Relaxed structures: Ca3Sc2HfAs6

Films of Ca3Sc2HfAs6 with (010) faces were cut to different thicknesses. Each has the bulk's composition, and bare surfaces. Indices refer to the conventional cell of the ordered crystal (C2/m). On the hexagonal axes of the simpler crystal in which Sc and Hf aren't told apart, (010) is of the type {11-20}. The in-plane lattice was held at the bulk's, and all atoms relaxed.

Ca3Sc2HfAs6 (C2/m), relaxed in PBEsol:
{"group": "C2/m", "cell": {"a": 6.794, "b": 11.769, "c": 7.085, "beta": 108.64}, "sites": [["As", "4i", 0.2442, 0, 0.7233], ["As", "8j", 0.2394, 0.3348, 0.723], ["Ca", "2a", 0, 0, 0], ["Ca", "4g", 0, 0.3324, 0], ["Hf", "2d", 0, 0.5, 0.5], ["Sc", "4h", 0, 0.1665, 0.5]]}

The (010) surface of Ca3Sc2HfAs6 (C2/m), 5.9 Å film, relaxed in r2SCAN:
12
Lattice="7.1485 -0.0104 0 -2.2007 6.5203 0 0 0 16.9458" pbc="T T F"
Ca 0 0 6.435
As 4.47 1.491 6.355
As 0.478 5.018 6.355
Sc 2.474 3.255 6.797
Hf 3.574 -0.005 8.473
As 1.295 1.592 8.473
Ca -1.1 3.26 8.473
As 3.653 4.918 8.473
Sc 2.474 3.255 10.149
Ca 0 0 10.511
As 4.47 1.491 10.591
As 0.478 5.018 10.591

The (010) surface of Ca3Sc2HfAs6 (C2/m), 5.9 Å film, relaxed in PBEsol:
12
Lattice="7.0855 -0.0001 0 -2.1719 6.4373 0 0 0 16.9458" pbc="T T F"
Ca 0 0 6.443
As 4.422 1.456 6.355
As 0.491 4.981 6.355
Sc 2.457 3.219 6.806
Hf 3.543 0 8.473
As 1.277 1.571 8.473
Ca -1.086 3.219 8.473
As 3.637 4.866 8.473
Sc 2.457 3.219 10.139
Ca 0 0 10.503
As 4.422 1.456 10.59
As 0.491 4.981 10.59

The (010) surface of Ca3Sc2HfAs6 (C2/m), 11.8 Å film, relaxed in r2SCAN:
24
Lattice="7.1485 -0.0104 0 -2.2007 6.5203 0 0 0 22.8302" pbc="T T F"
As 4.229 1.115 6.114
As 0.718 5.395 6.114
Ca 0 0 6.433
Sc 2.474 3.255 6.751
As 1.31 1.66 8.392
As 3.638 4.85 8.392
Ca -1.1 3.26 8.451
Hf 3.574 -0.005 8.562
As 4.662 1.568 10.375
As 0.286 4.942 10.375
Ca 0 0 10.455
Sc 2.474 3.255 10.467
Sc 3.574 -0.005 12.364
Ca -1.1 3.26 12.375
As 1.386 1.682 12.455
As 3.562 4.828 12.455
Hf 2.474 3.255 14.269
Ca 0 0 14.38
As 4.739 1.59 14.438
As 0.209 4.92 14.438
Sc 3.574 -0.005 16.079
Ca -1.1 3.26 16.397
As 1.819 2.135 16.716
As 3.129 4.375 16.716

The (010) surface of Ca3Sc2HfAs6 (C2/m), 11.8 Å film, relaxed in PBEsol:
24
Lattice="7.0855 -0.0001 0 -2.1719 6.4373 0 0 0 22.8302" pbc="T T F"
As 4.197 1.112 6.171
As 0.717 5.325 6.171
Ca 0 0 6.482
Sc 2.457 3.219 6.791
As 1.303 1.638 8.435
As 3.611 4.8 8.435
Ca -1.086 3.219 8.453
Hf 3.543 0 8.609
As 4.632 1.565 10.395
As 0.282 4.872 10.395
Ca 0 0 10.463
Sc 2.457 3.219 10.47
Sc 3.543 0 12.36
As 1.368 1.653 12.435
Ca -1.086 3.219 12.368
As 3.546 4.784 12.435
Hf 2.457 3.219 14.221
Ca 0 0 14.378
As 4.697 1.581 14.395
As 0.217 4.856 14.395
Sc 3.543 0 16.039
Ca -1.086 3.219 16.348
As 1.803 2.106 16.659
As 3.111 4.331 16.659

The (010) surface of Ca3Sc2HfAs6 (C2/m), 17.7 Å film, relaxed in r2SCAN:
36
Lattice="7.1485 -0.0104 0 -2.2007 6.5203 0 0 0 28.7146" pbc="T T F"
As 4.229 1.111 6.071
As 0.718 5.399 6.071
Ca 0 0 6.392
Sc 2.474 3.255 6.713
As 1.31 1.655 8.351
Ca -1.1 3.26 8.408
As 3.638 4.855 8.351
Hf 3.574 -0.005 8.524
As 4.663 1.572 10.334
As 0.285 4.937 10.334
Ca 0 0 10.424
Sc 2.474 3.255 10.417
Sc 3.574 -0.005 12.361
As 1.403 1.699 12.396
Ca -1.1 3.26 12.363
As 3.545 4.811 12.396
Ca 0 0 14.357
As 4.629 1.582 14.357
Hf 2.474 3.255 14.357
As 0.319 4.928 14.357
As 1.403 1.699 16.319
As 3.545 4.811 16.319
Sc 3.574 -0.005 16.354
Ca -1.1 3.26 16.352
Ca 0 0 18.291
Sc 2.474 3.255 18.298
As 4.663 1.572 18.38
As 0.285 4.937 18.38
Hf 3.574 -0.005 20.19
Ca -1.1 3.26 20.307
As 1.31 1.655 20.364
As 3.638 4.855 20.364
Sc 2.474 3.255 22.001
Ca 0 0 22.323
As 4.229 1.111 22.643
As 0.718 5.399 22.643

The (010) surface of Ca3Sc2HfAs6 (C2/m), 17.7 Å film, relaxed in PBEsol:
36
Lattice="7.0855 -0.0001 0 -2.1719 6.4373 0 0 0 28.7146" pbc="T T F"
As 4.197 1.109 6.171
As 0.717 5.328 6.171
Ca 0 0 6.482
Sc 2.457 3.219 6.799
As 1.302 1.631 8.437
Ca -1.086 3.219 8.448
As 3.612 4.806 8.437
Hf 3.543 0 8.611
As 4.633 1.573 10.396
As 0.28 4.865 10.396
Ca 0 0 10.474
Sc 2.457 3.219 10.458
Sc 3.543 0 12.383
As 1.39 1.676 12.419
Ca -1.086 3.219 12.394
As 3.523 4.761 12.419
Ca 0 0 14.357
As 4.596 1.562 14.357
Hf 2.457 3.219 14.357
As 0.317 4.875 14.357
Sc 3.543 0 16.332
As 1.39 1.676 16.296
Ca -1.086 3.219 16.321
As 3.523 4.761 16.296
Ca 0 0 18.241
As 4.633 1.573 18.319
Sc 2.457 3.219 18.256
As 0.28 4.865 18.319
Hf 3.543 0 20.103
As 1.302 1.631 20.277
Ca -1.086 3.219 20.267
As 3.612 4.806 20.277
Sc 2.457 3.219 21.916
Ca 0 0 22.233
As 4.197 1.109 22.544
As 0.717 5.328 22.544
